Orthorhombic La2GaTe from first principles

The starting structure is a calculated one from the Alexandria database (agm005757314).

The geometry is from r2SCAN (our DFT code, 500 eV cutoff) under symmetry constraints. Values from the hybrid HSE06 (our DFT code), PBEsol (our DFT code) and the machine-learned potential PET-MAD-S 1.6 follow a separate relaxation.

Computing times, on virtual CPUs of a shared AMD EPYC server
Method | k-points | One run
r2SCAN (our DFT code) | 9×8×8 | 3.2 min on 1 CPU
PBEsol (our DFT code) | 9×8×8 | 1.9 min on 1 CPU
r2SCAN+D4 (VASP) | 9×8×8 | not given
HSE06 (our DFT code) | 7×7×7 | 64 s on 12 CPUs
PET-MAD-S 1.6 | n/a | under 1 s on 1 CPU
One run is the wall time to compute the 8-atom cell from scratch, at fixed geometry with those k-points, plus any analysis of its bands, orbitals and charges, which differs between methods.

HSE06 tends to make a metal's bands too wide and its moments too large, so a GGA is often nearer to measurement. The density of states is a broadened average over interpolated bands, and can be 20% or more from the value at the Fermi level itself.

The crystal is orthorhombic, Cmcm (No. 63), with a = 4.655 Å, b = 24.513 Å, c = 4.429 Å. Its sites are Ga 4c (0, 0.5351, 1/4); Te 4c (0, 0.1915, 3/4); La 4c (0, 0.0604, 3/4), 4c (0, 0.6750, 1/4).

Property | r2SCAN | HSE06 | PBEsol | PET-MAD-S 1.6
Formation energy (eV/atom) | −1.253 | −1.260 | −1.074 | −1.260
Volume per atom (Å³) | 31.59 | 31.34 | 30.14 | 31.29
Bulk modulus (GPa) | 55 | 56 | 56 | 50
Density of states at E_F (states/eV per atom) | 0.66 | 0.51 | 0.78 | n/a
Shear modulus (GPa) | 30 | 33 | 28 | 22
Debye temperature from elasticity (K) | 230 | 239 | 221 | 196
Highest phonon at Γ (cm⁻¹) | n/a | 159 | 161 | 139

It has no band gap in r2SCAN. It has none in HSE06 either.

At 0 K, PBEsol finds no imaginary vibration at the zone centre.